Relaxed structures: Mg2Zn3S3Te2

One point defect at a time was put into Mg2Zn3S3Te2: S vacancy (site 1 of 3); Zn-on-Te antisite (next to 4 Zn); Zn interstitial. The perfect cell has 30 atoms. Its lattice was held, and the atoms relaxed.

A neutral S vacancy (site 1 of 3) in Mg2Zn3S3Te2 (R3m), 30-atom cell, relaxed in HSE06:
29
Lattice="6.1895 -3.5735 0 6.1895 3.5735 0 -2.0632 1.1912 16.7145" pbc="T T T"
S 0.029 -0.017 2.326
S 4.098 -0.017 2.328
S 8.253 0.033 2.328
Zn 4.125 -2.381 3.028
Zn 2.063 1.188 3.028
Zn 6.192 1.193 3.028
Te 4.135 -2.387 5.722
Te 2.059 1.195 5.722
Te 6.184 1.192 5.722
Zn 2.069 -1.194 6.78
Zn 6.189 -1.184 6.796
Zn 4.12 2.379 6.796
S 2.079 -1.2 9.153
S 6.189 -1.172 9.163
S 4.11 2.373 9.163
Mg 4.149 -2.395 9.91
Mg 2.038 1.175 9.91
Mg 6.191 1.221 9.91
Te 4.251 -2.454 12.767
Te 1.939 1.119 12.767
Te 6.19 1.335 12.767
Zn 4.127 0 13.614
Zn 8.252 0 13.614
Zn 0 0 14.365
S 4.126 0 15.987
S 8.252 0 15.987
Mg -2.011 1.161 16.541
Mg 2.012 1.161 16.544
Mg 6.19 1.251 16.544

A neutral S vacancy (site 1 of 3) in Mg2Zn3S3Te2 (R3m), 30-atom cell, relaxed in PBEsol:
29
Lattice="6.1405 -3.5452 0 6.1405 3.5452 0 -2.0468 1.1817 16.5544" pbc="T T T"
S 0.03 -0.017 2.312
S 4.063 -0.017 2.315
S 8.187 0.035 2.315
Zn 4.094 -2.364 2.99
Zn 2.045 1.182 2.99
Zn 6.14 1.183 2.99
Te 4.106 -2.371 5.659
Te 2.043 1.187 5.659
Te 6.134 1.182 5.659
Zn 2.054 -1.186 6.694
Zn 6.141 -1.174 6.718
Zn 4.088 2.359 6.718
S 2.065 -1.192 9.043
S 6.14 -1.159 9.06
S 4.073 2.353 9.06
Mg 4.117 -2.377 9.813
Mg 2.018 1.163 9.813
Mg 6.143 1.216 9.813
Te 4.228 -2.441 12.676
Te 1.912 1.103 12.676
Te 6.141 1.337 12.676
Zn 4.094 0 13.508
Zn 8.187 -0.001 13.508
Zn 0.001 0 14.268
S 4.094 0 15.844
S 8.187 -0.001 15.844
Mg -1.952 1.127 16.358
Mg 1.953 1.127 16.361
Mg 6.141 1.29 16.361

A neutral S vacancy (site 1 of 3) in Mg2Zn3S3Te2 (R3m), 30-atom cell, relaxed in r2SCAN:
29
Lattice="6.1702 -3.5624 0 6.1702 3.5624 0 -2.0567 1.1875 16.6636" pbc="T T T"
S 0.031 -0.018 2.32
S 4.083 -0.018 2.323
S 8.227 0.036 2.323
Zn 4.112 -2.374 3.019
Zn 2.056 1.184 3.018
Zn 6.172 1.19 3.018
Te 4.123 -2.381 5.702
Te 2.053 1.193 5.702
Te 6.164 1.188 5.702
Zn 2.063 -1.191 6.748
Zn 6.17 -1.181 6.768
Zn 4.108 2.371 6.768
S 2.073 -1.197 9.111
S 6.17 -1.168 9.125
S 4.096 2.365 9.125
Mg 4.135 -2.388 9.88
Mg 2.032 1.171 9.88
Mg 6.172 1.218 9.88
Te 4.24 -2.448 12.743
Te 1.931 1.114 12.743
Te 6.171 1.333 12.743
Zn 4.114 0 13.579
Zn 8.227 0 13.579
Zn 0 0 14.364
S 4.114 0 15.939
S 8.227 0 15.939
Mg -1.991 1.149 16.478
Mg 1.992 1.15 16.481
Mg 6.171 1.263 16.481

A neutral Zn-on-Te antisite (next to 4 Zn) in Mg2Zn3S3Te2 (R3m), 30-atom cell, relaxed in HSE06:
30
Lattice="6.1895 -3.5735 0 6.1895 3.5735 0 -2.0632 1.1912 16.7145" pbc="T T T"
S 8.495 -0.14 2.321
S 4.133 -0.092 2.435
S 0.083 0.04 2.435
Zn 4.239 -2.398 2.956
Zn 2.133 1.101 2.956
Zn 6.591 0.96 3.23
Zn 5.99 1.306 5.473
Te 10.146 1.142 5.755
Te 2.021 1.362 5.755
Zn 6.016 -1.353 6.873
Zn 2.116 -0.96 6.873
Zn 4.372 2.241 7.03
S 1.946 -1.115 9.164
S 6.065 -1.127 9.164
S 3.983 2.465 9.309
Mg 6.062 1.265 9.833
Mg 4.002 -2.301 9.896
Mg 1.931 1.258 9.896
Te 4.12 -2.364 12.649
Te 2.044 1.187 12.649
Te 6.189 1.192 12.622
Zn 4.125 0.015 13.681
Zn 8.256 -0.002 13.669
Zn 6.176 3.567 13.681
S 4.145 -0.004 16.001
S 8.304 -0.03 15.985
S 6.203 3.559 16.001
Mg 6.238 1.163 16.609
Mg -2.035 1.188 16.712
Mg 2.079 1.169 16.712

A neutral Zn-on-Te antisite (next to 4 Zn) in Mg2Zn3S3Te2 (R3m), 30-atom cell, relaxed in PBEsol:
30
Lattice="6.1405 -3.5452 0 6.1405 3.5452 0 -2.0468 1.1817 16.5544" pbc="T T T"
Mg 0.039 -0.014 0.027
Mg 4.125 -0.027 0.027
S 8.413 -0.131 2.335
S 4.144 -0.082 2.476
S 0.096 -0.003 2.476
Zn 4.203 -2.397 2.978
Zn 2.131 1.103 2.978
Zn 6.481 0.985 3.18
Zn 6.011 1.257 5.455
Te 10.06 1.123 5.7
Te 2.011 1.362 5.7
Zn 5.948 -1.197 6.728
Zn 1.964 -1.008 6.728
Zn 4.351 2.215 6.939
S 6.003 -1.091 9.021
S 8.04 2.437 9.021
S 3.94 2.452 9.194
Mg 3.956 -2.261 9.756
Mg 1.889 1.249 9.756
Mg 6.001 1.262 9.754
Te 4.106 -2.353 12.519
Te 2.044 1.166 12.519
Te 6.154 1.174 12.535
Zn 8.217 -0.017 13.535
Zn 4.099 -0.002 13.559
Zn 6.145 3.541 13.559
S 8.258 -0.041 15.832
S 0.029 -0.014 15.858
S 4.12 -0.018 15.858
Mg 6.204 1.145 16.456

A neutral Zn-on-Te antisite (next to 4 Zn) in Mg2Zn3S3Te2 (R3m), 30-atom cell, relaxed in r2SCAN:
30
Lattice="6.1702 -3.5624 0 6.1702 3.5624 0 -2.0567 1.1875 16.6636" pbc="T T T"
Mg 0.031 -0.008 0.011
Mg 4.136 -0.023 0.011
S 8.448 -0.128 2.338
S 4.133 -0.085 2.455
S 0.083 0.026 2.455
Zn 4.217 -2.396 2.974
Zn 2.127 1.108 2.974
Zn 6.531 0.979 3.231
Zn 6.009 1.28 5.483
Te 10.132 1.14 5.74
Te 2.022 1.343 5.74
Zn 6.004 -1.256 6.808
Zn 2.033 -1.009 6.808
Zn 4.379 2.222 6.988
S 6.047 -1.111 9.104
S 8.099 2.444 9.104
S 3.973 2.456 9.254
Mg 3.99 -2.289 9.84
Mg 1.92 1.252 9.84
Mg 6.043 1.261 9.817
Te 4.113 -2.36 12.606
Te 2.043 1.18 12.606
Te 6.173 1.186 12.604
Zn 4.112 0.008 13.643
Zn 8.24 -0.008 13.627
Zn 6.163 3.56 13.643
S 8.283 -0.032 15.936
S 4.134 -0.011 15.954
S 6.19 3.55 15.954
Mg 6.221 1.158 16.571

A neutral Zn interstitial in Mg2Zn3S3Te2 (R3m), 30-atom cell, relaxed in HSE06:
31
Lattice="6.1895 -3.5735 0 6.1895 3.5735 0 -2.0632 1.1912 16.7145" pbc="T T T"
Mg 6.177 -3.566 0.028
Mg 4.14 0.007 0.052
Mg 8.253 -0.015 0.052
S -0.001 0.001 2.453
S 4.127 0.001 2.48
S 8.252 -0.001 2.48
Zn 4.134 -2.387 3.088
Zn 2.055 1.187 3.089
Zn 6.189 1.2 3.089
Te 4.155 -2.399 5.71
Te 2.034 1.174 5.71
Te 6.19 1.225 5.71
Zn 2.105 -1.216 6.713
Zn 6.189 -1.142 6.712
Zn 4.084 2.358 6.712
S 2.22 -1.281 9.026
S 6.188 -1.009 9.025
S 3.968 2.292 9.025
Mg 4.277 -2.469 9.638
Mg 1.91 1.104 9.637
Mg 6.188 1.367 9.637
Zn -0.002 0.001 11.213
Te 4.092 -2.362 12.707
Te 6.191 1.149 12.698
Te 2.1 1.211 12.698
Zn 4.128 0.003 13.789
Zn 8.251 -0.002 13.789
Zn 0.005 -0.003 13.874
S 0.004 -0.002 16.148
S 4.127 0.004 16.105
S 8.25 -0.002 16.105

A neutral Zn interstitial in Mg2Zn3S3Te2 (R3m), 30-atom cell, relaxed in PBEsol:
31
Lattice="6.1405 -3.5452 0 6.1405 3.5452 0 -2.0468 1.1817 16.5544" pbc="T T T"
Mg 6.132 -3.54 0.025
Mg 4.103 0.005 0.053
Mg 8.188 -0.011 0.053
S 0 0 2.45
S 4.093 0 2.482
S 8.187 0.001 2.482
Zn 4.102 -2.368 3.06
Zn 2.038 1.178 3.06
Zn 6.14 1.192 3.06
Te 4.12 -2.379 5.656
Te 2.02 1.166 5.657
Te 6.14 1.212 5.657
Zn 2.085 -1.203 6.644
Zn 6.14 -1.138 6.644
Zn 4.056 2.342 6.644
S 2.198 -1.269 8.933
S 6.139 -1.005 8.932
S 3.94 2.277 8.932
Mg 4.241 -2.448 9.557
Mg 1.897 1.097 9.554
Mg 6.139 1.354 9.554
Zn -0.001 0.001 11.11
Te 4.052 -2.339 12.577
Te 6.142 1.131 12.568
Te 2.092 1.206 12.568
Zn 0.006 -0.003 13.712
Zn 4.095 0.003 13.659
Zn 8.186 -0.003 13.659
S 4.094 0.005 15.946
S 8.184 -0.003 15.946
S 0.005 -0.003 15.969

A neutral Zn interstitial in Mg2Zn3S3Te2 (R3m), 30-atom cell, relaxed in r2SCAN:
31
Lattice="6.1702 -3.5624 0 6.1702 3.5624 0 -2.0567 1.1875 16.6636" pbc="T T T"
Mg 6.16 -3.556 0.029
Mg 4.125 0.006 0.054
Mg 8.227 -0.013 0.054
S 0 0 2.452
S 4.114 0 2.481
S 8.227 0 2.481
Zn 4.122 -2.38 3.085
Zn 2.048 1.183 3.085
Zn 6.17 1.197 3.085
Te 4.141 -2.391 5.692
Te 2.028 1.171 5.693
Te 6.17 1.22 5.693
Zn 2.098 -1.211 6.689
Zn 6.17 -1.139 6.688
Zn 4.071 2.351 6.688
S 2.218 -1.281 8.988
S 6.169 -1 8.987
S 3.95 2.282 8.987
Mg 4.276 -2.469 9.618
Mg 1.893 1.094 9.616
Mg 6.169 1.376 9.616
Zn -0.002 0.001 11.2
Te 4.075 -2.353 12.666
Te 6.172 1.141 12.658
Te 2.098 1.21 12.658
Zn 4.115 0.003 13.748
Zn 8.225 -0.003 13.748
Zn 0.005 -0.003 13.816
S 4.114 0.004 16.049
S 8.224 -0.002 16.049
S 0.004 -0.002 16.08
